Relaxed structures: VMnIrRh

Biaxial strain was applied to VMnIrRh in the (001) plane. Positive strain is tensile. Indices refer to the conventional cell of the ordered crystal (Pmmm). On the tetragonal axes of the simpler crystal in which V and Mn aren't told apart, (001) is of the type {100}. The atoms and the rest of the lattice relaxed, so that the only stress is the imposed one.

VMnIrRh (Pmmm), spin-polarized, relaxed in LDA (our DFT code):
{"group": "Pmmm", "cell": {"a": 3.604, "b": 3.73, "c": 3.732}, "sites": [["Ir", "1f", 0.5, 0.5, 0], ["Mn", "1g", 0, 0.5, 0.5], ["Rh", "1d", 0.5, 0, 0.5], ["V", "1a", 0, 0, 0]]}

VMnIrRh (Pmmm), spin-polarized, relaxed in r2SCAN (our DFT code) (doubtful):
{"group": "Pmmm", "cell": {"a": 3.599, "b": 3.868, "c": 3.9}, "sites": [["Ir", "1f", 0.5, 0.5, 0], ["Mn", "1g", 0, 0.5, 0.5], ["Rh", "1d", 0.5, 0, 0.5], ["V", "1a", 0, 0, 0]]}

VMnIrRh (Pmmm), +1.5% biaxial strain in the (001) plane, spin-polarized, relaxed in PBEsol (VASP) (doubtful):
{"group": "Pmmm", "cell": {"a": 3.677, "b": 3.73, "c": 3.825}, "sites": [["Ir", "1d", 0.5, 0, 0.5], ["Mn", "1g", 0, 0.5, 0.5], ["Rh", "1f", 0.5, 0.5, 0], ["V", "1a", 0, 0, 0]]}

VMnIrRh (Pmmm), +1.5% biaxial strain in the (001) plane, spin-polarized, relaxed in LDA (our DFT code):
{"group": "Pmmm", "cell": {"a": 3.658, "b": 3.674, "c": 3.786}, "sites": [["Ir", "1d", 0.5, 0, 0.5], ["Mn", "1g", 0, 0.5, 0.5], ["Rh", "1f", 0.5, 0.5, 0], ["V", "1a", 0, 0, 0]]}

VMnIrRh (Pmmm), +1.5% biaxial strain in the (001) plane, spin-polarized, relaxed in r2SCAN (our DFT code) (doubtful):
{"group": "Pmmm", "cell": {"a": 3.653, "b": 3.84, "c": 3.926}, "sites": [["Ir", "1d", 0.5, 0, 0.5], ["Mn", "1g", 0, 0.5, 0.5], ["Rh", "1f", 0.5, 0.5, 0], ["V", "1a", 0, 0, 0]]}

VMnIrRh (Pmmm), +3% biaxial strain in the (001) plane, spin-polarized, relaxed in PBEsol (VASP) (doubtful):
{"group": "Pmmm", "cell": {"a": 3.671, "b": 3.731, "c": 3.882}, "sites": [["Ir", "1g", 0, 0.5, 0.5], ["Mn", "1d", 0.5, 0, 0.5], ["Rh", "1f", 0.5, 0.5, 0], ["V", "1a", 0, 0, 0]]}

VMnIrRh (Pmmm), +3% biaxial strain in the (001) plane, spin-polarized, relaxed in LDA (our DFT code) (doubtful):
{"group": "Pmmm", "cell": {"a": 3.615, "b": 3.712, "c": 3.842}, "sites": [["Ir", "1g", 0, 0.5, 0.5], ["Mn", "1d", 0.5, 0, 0.5], ["Rh", "1f", 0.5, 0.5, 0], ["V", "1a", 0, 0, 0]]}

VMnIrRh (Pmmm), +3% biaxial strain in the (001) plane, spin-polarized, relaxed in r2SCAN (our DFT code) (doubtful):
{"group": "Pmmm", "cell": {"a": 3.707, "b": 3.776, "c": 3.984}, "sites": [["Ir", "1d", 0.5, 0, 0.5], ["Mn", "1g", 0, 0.5, 0.5], ["Rh", "1f", 0.5, 0.5, 0], ["V", "1a", 0, 0, 0]]}

VMnIrRh (Pmmm), +4.5% biaxial strain in the (001) plane, spin-polarized, relaxed in PBEsol (VASP) (doubtful):
{"group": "Pmmm", "cell": {"a": 3.614, "b": 3.786, "c": 3.938}, "sites": [["Ir", "1g", 0, 0.5, 0.5], ["Mn", "1d", 0.5, 0, 0.5], ["Rh", "1f", 0.5, 0.5, 0], ["V", "1a", 0, 0, 0]]}

VMnIrRh (Pmmm), +4.5% biaxial strain in the (001) plane, spin-polarized, relaxed in LDA (our DFT code) (doubtful):
{"group": "Pmmm", "cell": {"a": 3.56, "b": 3.766, "c": 3.898}, "sites": [["Ir", "1g", 0, 0.5, 0.5], ["Mn", "1d", 0.5, 0, 0.5], ["Rh", "1f", 0.5, 0.5, 0], ["V", "1a", 0, 0, 0]]}

VMnIrRh (Pmmm), +4.5% biaxial strain in the (001) plane, spin-polarized, relaxed in r2SCAN (our DFT code) (doubtful):
{"group": "Pmmm", "cell": {"a": 3.709, "b": 3.761, "c": 4.042}, "sites": [["Ir", "1g", 0, 0.5, 0.5], ["Mn", "1d", 0.5, 0, 0.5], ["Rh", "1f", 0.5, 0.5, 0], ["V", "1a", 0, 0, 0]]}

VMnIrRh (Pmmm), +4.5% biaxial strain in the (001) plane, other dimensions held, spin-polarized, relaxed in PBEsol (VASP) (doubtful):
{"group": "Pmmm", "cell": {"a": 3.785, "b": 3.786, "c": 3.938}, "sites": [["Ir", "1g", 0, 0.5, 0.5], ["Mn", "1d", 0.5, 0, 0.5], ["Rh", "1f", 0.5, 0.5, 0], ["V", "1a", 0, 0, 0]]}

VMnIrRh (Pmmm), +4.5% biaxial strain in the (001) plane, other dimensions held, spin-polarized, relaxed in LDA (our DFT code) (doubtful):
{"group": "Pmmm", "cell": {"a": 3.732, "b": 3.766, "c": 3.898}, "sites": [["Ir", "1g", 0, 0.5, 0.5], ["Mn", "1d", 0.5, 0, 0.5], ["Rh", "1f", 0.5, 0.5, 0], ["V", "1a", 0, 0, 0]]}

VMnIrRh (Pmmm), +4.5% biaxial strain in the (001) plane, other dimensions held, spin-polarized, relaxed in r2SCAN (our DFT code) (doubtful):
{"group": "Pmmm", "cell": {"a": 3.761, "b": 3.899, "c": 4.042}, "sites": [["Ir", "1d", 0.5, 0, 0.5], ["Mn", "1g", 0, 0.5, 0.5], ["Rh", "1f", 0.5, 0.5, 0], ["V", "1a", 0, 0, 0]]}
